Relaxed structures: CoAu5In2

In CoAu5In2, a fraction x of the In atoms was replaced by Sn. Every composition used one cell of 16 atoms with 4 of these sites, and the atoms and the lattice relaxed.

CoAu5In2 (Pm), spin-polarized, relaxed in PBEsol:
{"group": "Pm", "cell": {"a": 4.949, "b": 4.627, "c": 5.962, "beta": 90.35}, "sites": [["Au", "1a", 0.1507, 0, 0.7535], ["Au", "1a", 0.1813, 0, 0.2526], ["Au", "1a", 0.677, 0, 0.5087], ["Au", "1b", 0.3302, 0.5, 0.9888], ["Au", "1b", 0.8293, 0.5, 0.2476], ["Co", "1b", 0.8277, 0.5, 0.7454], ["In", "1a", 0.6755, 0, 0.9917], ["In", "1b", 0.3283, 0.5, 0.5117]]}

CoAu5In2 (Pm), spin-polarized, relaxed in r2SCAN (doubtful):
{"group": "Pm", "cell": {"a": 4.988, "b": 4.686, "c": 6.085, "beta": 90.26}, "sites": [["Au", "1a", 0.1489, 0, 0.754], ["Au", "1a", 0.1817, 0, 0.2519], ["Au", "1a", 0.67, 0, 0.5152], ["Au", "1b", 0.3424, 0.5, 0.9786], ["Au", "1b", 0.8314, 0.5, 0.2486], ["Co", "1b", 0.8252, 0.5, 0.7476], ["In", "1a", 0.6779, 0, 0.0005], ["In", "1b", 0.3223, 0.5, 0.5036]]}

Co2Au10In3Sn (Cm), spin-polarized, relaxed in r2SCAN (doubtful):
{"group": "Cm", "cell": {"a": 10.218, "b": 9.382, "c": 7.77, "beta": 129.7}, "sites": [["Au", "2a", 0.0333, 0, 0.7323], ["Au", "2a", 0.056, 0.5, 0.7735], ["Au", "2a", 0.4185, 0, 0.0128], ["Au", "2a", 0.4442, 0.5, 0.0256], ["Au", "4b", 0.2132, 0.2522, 0.7478], ["Au", "4b", 0.3289, 0.2449, 0.4893], ["Au", "4b", 0.4408, 0.2578, 0.2444], ["Co", "2a", 0.2862, 0.5, 0.2447], ["Co", "2a", 0.2961, 0, 0.2543], ["In", "2a", 0.1743, 0, 0.5068], ["In", "4b", 0.0852, 0.2493, 0.0005], ["Sn", "2a", 0.1552, 0.5, 0.4863]]}

CoAu5InSn (Pm), spin-polarized, relaxed in PBEsol:
{"group": "Pm", "cell": {"a": 5.044, "b": 4.6, "c": 5.97, "beta": 91.54}, "sites": [["Au", "1a", 0.1373, 0, 0.7629], ["Au", "1a", 0.1799, 0, 0.2579], ["Au", "1a", 0.6787, 0, 0.5013], ["Au", "1b", 0.3355, 0.5, 0.9954], ["Au", "1b", 0.8366, 0.5, 0.2375], ["Co", "1b", 0.8317, 0.5, 0.7345], ["In", "1a", 0.6686, 0, 0.9885], ["Sn", "1b", 0.3317, 0.5, 0.5219]]}

CoAu5InSn (Pm), spin-polarized, relaxed in r2SCAN (doubtful):
{"group": "Pm", "cell": {"a": 5.064, "b": 4.659, "c": 6.124, "beta": 91.29}, "sites": [["Au", "1a", 0.1359, 0, 0.7626], ["Au", "1a", 0.1826, 0, 0.2512], ["Au", "1a", 0.6693, 0, 0.5128], ["Au", "1b", 0.3522, 0.5, 0.9785], ["Au", "1b", 0.8389, 0.5, 0.2425], ["Co", "1b", 0.827, 0.5, 0.7419], ["In", "1a", 0.6744, 0, 0.0014], ["Sn", "1b", 0.3197, 0.5, 0.5092]]}

CoAu5Sn2 (Pm), spin-polarized, relaxed in PBEsol:
{"group": "Pm", "cell": {"a": 5.881, "b": 3.991, "c": 6.272, "beta": 93.56}, "sites": [["Au", "1a", 0.3166, 0, 0.8034], ["Au", "1a", 0.4652, 0, 0.2575], ["Au", "1a", 0.7906, 0, 0.9468], ["Au", "1b", 0.1716, 0.5, 0.0921], ["Au", "1b", 0.9761, 0.5, 0.6827], ["Co", "1b", 0.7545, 0.5, 0.2536], ["Sn", "1a", 0.0038, 0, 0.3732], ["Sn", "1b", 0.5216, 0.5, 0.5907]]}
